Crystal record: TiSnSi8C10 (R3m)

This crystal was derived from SnSi4C5 (R3m; itself made from SiC by substitution) by replacing 50% of the Sn by Ti in an ordered pattern. Its cell repeats the parent's along one axis only, so it is a superlattice, whose gap and energy can be far from those of a well-mixed alloy.

Method
PBEsol: plane-wave DFT (VASP), gave the structure
r2SCAN+rVV10+SOC: meta-GGA DFT (our DFT code), relaxed for itself
PET-OMat-S+D3(BJ): machine-learned potential, relaxed for itself

Computing times, on virtual CPUs of a shared Intel Xeon (Granite Rapids) server
Method | k-points | One run
PBEsol (VASP) | 4×4×4 | not given
r2SCAN+rVV10+SOC (our DFT code) | 4×4×4 | 2.1 min on 8 CPUs
PBEsol0 (our DFT code) | 2×2×2 | 92 s on 1 CPU
PET-OMat-S+D3(BJ) | n/a | 7.5 s on 1 CPU
One run is the wall time to compute the 20-atom cell from scratch, at fixed geometry with those k-points, plus any analysis of its bands, orbitals and charges, which differs between methods.

The formation energy's elemental references include diamond-cubic C.

Structure
Trigonal, R3m (No. 160, hexagonal axes), with a = 3.150 Å, c = 77.665 Å
C 3a (0, 0, 0.0648), 3a (0, 0, 0.5663), 3a (0, 0, 0.2008), 3a (0, 0, 0.6993), 3a (0, 0, 0.3017), 3a (0, 0, 0.8032), 3a (0, 0, 0.4296), 3a (0, 0, 0.9318), 3a (0, 0, 0.0003), 3a (0, 0, 0.5018)
Si 3a (0, 0, 0.0404), 3a (0, 0, 0.5419), 3a (0, 0, 0.1764), 3a (0, 0, 0.6748), 3a (0, 0, 0.4059), 3a (0, 0, 0.9076), 3a (0, 0, 0.4774), 3a (0, 0, 0.9758)
Ti 3a (0, 0, 0.2754)
Sn 3a (0, 0, 0.7749)

Stability
At 0 K, PBEsol in our DFT code finds no imaginary vibration at the zone centre.

Properties
Method | Formation energy (eV/atom) | Volume per atom (Å³) | Bulk modulus (GPa)
PBEsol | −0.041 | 11.12 | n/a
r2SCAN+rVV10+SOC | −0.134 | 11.10 | n/a
PET-OMat-S+D3(BJ) | −0.097 | 11.07 | 196

It has no band gap in PBEsol. The tight-binding model GFN1-xTB disagrees on the band gap, giving 0.27 eV.